Relaxed structures: LaCeH6

Biaxial strain was applied to LaCeH6 in the (11-20) plane. Positive strain is tensile. Indices refer to the conventional cell of the ordered crystal (R-3m). On the cubic axes of the simpler crystal in which La and Ce aren't told apart, (11-20) is of the type {110}. The atoms and the rest of the lattice relaxed, so that the only stress is the imposed one.

LaCeH6 (R-3m), spin-polarized, unstable to distortion according to a learned potential, relaxed in PBE (VASP):
{"group": "R-3m", "cell": {"a": 3.887, "c": 19.09}, "sites": [["Ce", "3a", 0, 0, 0], ["H", "6c", 0, 0, 0.1236], ["H", "6c", 0, 0, 0.2508], ["H", "6c", 0, 0, 0.3737], ["La", "3b", 0, 0, 0.5]]}

LaCeH6 (R-3m), +1.5% biaxial strain in the (11-20) plane, spin-polarized, relaxed in PBE (VASP):
{"group": "C2/m", "cell": {"a": 6.833, "b": 3.861, "c": 6.849, "beta": 109.43}, "sites": [["Ce", "2a", 0, 0, 0], ["H", "4i", 0.1247, 0, 0.3701], ["H", "4i", 0.127, 0.5, 0.8781], ["H", "4i", 0.2494, 0.5, 0.248], ["La", "2d", 0, 0.5, 0.5]]}

LaCeH6 (R-3m), +3% biaxial strain in the (11-20) plane, spin-polarized, relaxed in PBE (VASP):
{"group": "C2/m", "cell": {"a": 6.934, "b": 3.838, "c": 6.95, "beta": 109.43}, "sites": [["Ce", "2a", 0, 0, 0], ["H", "4i", 0.1256, 0, 0.3698], ["H", "4i", 0.1271, 0.5, 0.8776], ["H", "4i", 0.2498, 0, 0.7518], ["La", "2d", 0, 0.5, 0.5]]}

LaCeH6 (R-3m), +3% biaxial strain in the (11-20) plane, other dimensions held, spin-polarized, relaxed in PBE (VASP):
{"group": "C2/m", "cell": {"a": 6.934, "b": 3.887, "c": 6.95, "beta": 109.43}, "sites": [["Ce", "2a", 0, 0, 0], ["H", "4i", 0.1249, 0, 0.3704], ["H", "4i", 0.1268, 0.5, 0.878], ["H", "4i", 0.25, 0.5, 0.2485], ["La", "2d", 0, 0.5, 0.5]]}
